Relaxed structures: SrPdPtAs2

Films of SrPdPtAs2 with (110) faces were cut to different thicknesses. Each has the bulk's composition, and bare surfaces. Indices refer to the conventional cell of the ordered crystal (Cmme). On the tetragonal axes of the simpler crystal in which Sr and Pd aren't told apart, (110) is of the type {100}. The in-plane lattice was held at the bulk's, and all atoms relaxed.

The (110) surface of SrPdPtAs2 (P4/nmm), 4.4 Å film, relaxed in PBEsol (VASP):
10
Lattice="10.013 0 0 0 4.4174 0 0 0 15.2149" pbc="T T F"
As 4.82 2.218 6.277
As 1.345 0.01 6.415
Sr 7.382 0.01 6.501
Pt 3.795 0.01 6.809
Pd 0.267 2.218 6.87
Pd 9.746 0.01 8.344
Pt 6.218 2.218 8.406
Sr 2.631 2.218 8.714
As 8.668 2.218 8.8
As 5.193 0.01 8.938

The (110) surface of SrPdPtAs2 (P4/nmm), 6.6 Å film, relaxed in PBEsol (VASP):
15
Lattice="10.013 0 0 0 4.4174 0 0 0 17.4298" pbc="T T F"
As 4.949 2.222 6.314
As 1.319 0.013 6.488
Pt 3.811 0.013 6.635
Sr 7.434 0.013 6.568
Pd 0.179 2.222 6.861
As 5.07 0.013 8.715
Pd 9.97 0.013 8.715
Sr 2.59 2.222 8.715
Pt 6.08 2.222 8.715
As 8.609 2.222 8.715
Pd 0.179 2.222 10.569
Pt 3.811 0.013 10.795
As 1.319 0.013 10.941
Sr 7.434 0.013 10.862
As 4.949 2.222 11.116

The (110) surface of SrPdPtAs2 (P4/nmm), 8.9 Å film, relaxed in PBEsol (VASP):
20
Lattice="10.013 0 0 0 4.4174 0 0 0 19.6447" pbc="T T F"
As 4.886 2.225 6.295
As 1.266 0.016 6.485
Pt 3.743 0.016 6.644
Sr 7.476 0.016 6.583
Pd 0.135 2.225 6.891
Pt 6.16 2.225 8.537
As 5.016 0.016 8.734
Pd 9.988 0.016 8.68
Sr 2.558 2.225 8.736
As 8.645 2.225 8.825
As 1.368 0.016 10.819
Sr 7.455 0.016 10.908
As 4.997 2.225 10.911
Pd 0.025 2.225 10.965
Pt 3.853 0.016 11.108
Pd 9.878 0.016 12.754
Pt 6.27 2.225 13
Sr 2.537 2.225 13.061
As 8.747 2.225 13.159
As 5.127 0.016 13.35
